Relaxed structures: ScPtAgIn

The outermost plane of Ag on both faces of a (110) film of ScPtAgIn was replaced by Li, Au or Hg. The film has 20 atoms in its cell. They relaxed, at the in-plane lattice that an earlier step gave it.

A (110) film of ScPtAgIn, about 12 Å thick, relaxed in PBEsol:
20
Lattice="6.579 0 0 0 4.652 0 0 0 22.3048" pbc="T T F"
Ag 1.552 0 6.394
In 6.524 2.326 6.395
Sc 3.337 2.326 6.535
Pt 4.97 0 6.717
Sc 0.034 0 8.811
In 3.252 0 8.811
Pt 1.701 2.326 8.791
Ag 4.956 2.326 8.848
Ag 1.64 0 11.152
Pt 4.923 0 11.152
In 0.014 2.326 11.152
Sc 3.27 2.326 11.152
Sc 0.034 0 13.494
In 3.252 0 13.494
Pt 1.701 2.326 13.514
Ag 4.956 2.326 13.456
Pt 4.97 0 15.588
Sc 3.337 2.326 15.77
Ag 1.552 0 15.91
In 6.524 2.326 15.91

A (110) film of ScPtAgIn, about 12 Å thick, with Li for the outermost Ag, relaxed in PBEsol:
20
Lattice="6.579 0 0 0 4.652 0 0 0 22.5161" pbc="T T F"
Li 0.745 0 5.311
In 0.001 2.326 6.516
Pt 4.998 0 6.843
Sc 3.273 2.326 6.783
Sc 0.235 0 8.745
Ag 5.126 2.326 8.937
In 3.371 0 8.977
Pt 1.773 2.326 8.986
Ag 1.683 0 11.258
Pt 5.094 0 11.258
In 0.092 2.326 11.258
Sc 3.43 2.326 11.258
In 3.371 0 13.539
Pt 1.773 2.326 13.53
Ag 5.126 2.326 13.579
Sc 0.235 0 13.771
Pt 4.998 0 15.673
Sc 3.273 2.326 15.733
In 0.001 2.326 16
Li 0.745 0 17.205

A (110) film of ScPtAgIn, about 12 Å thick, with Au for the outermost Ag, relaxed in PBEsol:
20
Lattice="6.579 0 0 0 4.652 0 0 0 22.5161" pbc="T T F"
Au 1.582 0 6.415
In 6.506 2.326 6.428
Sc 3.207 2.326 6.663
Pt 4.933 0 6.834
Sc 0.093 0 8.824
Ag 4.984 2.326 8.891
In 3.274 0 8.955
Pt 1.72 2.326 9.01
Ag 1.607 0 11.258
Pt 4.988 0 11.258
Sc 3.325 2.326 11.258
In 6.557 2.326 11.258
Pt 1.72 2.326 13.506
In 3.274 0 13.561
Ag 4.984 2.326 13.625
Sc 0.093 0 13.692
Pt 4.933 0 15.683
Sc 3.207 2.326 15.853
Au 1.582 0 16.101
In 6.506 2.326 16.088

A (110) film of ScPtAgIn, about 12 Å thick, with Hg for the outermost Ag, relaxed in PBEsol:
20
Lattice="6.579 0 0 0 4.652 0 0 0 22.5161" pbc="T T F"
Hg 1.63 0 5.899
In 6.493 2.326 6.452
Sc 3.224 2.326 6.712
Pt 4.916 0 6.85
Sc 0.088 0 8.806
Ag 5.007 2.326 8.929
In 3.267 0 8.985
Pt 1.681 2.326 8.958
Ag 1.583 0 11.258
Pt 4.985 0 11.258
In 0 2.326 11.258
Sc 3.319 2.326 11.258
In 3.267 0 13.531
Pt 1.681 2.326 13.558
Ag 5.007 2.326 13.587
Sc 0.088 0 13.71
Pt 4.916 0 15.666
Sc 3.224 2.326 15.804
In 6.493 2.326 16.064
Hg 1.63 0 16.617
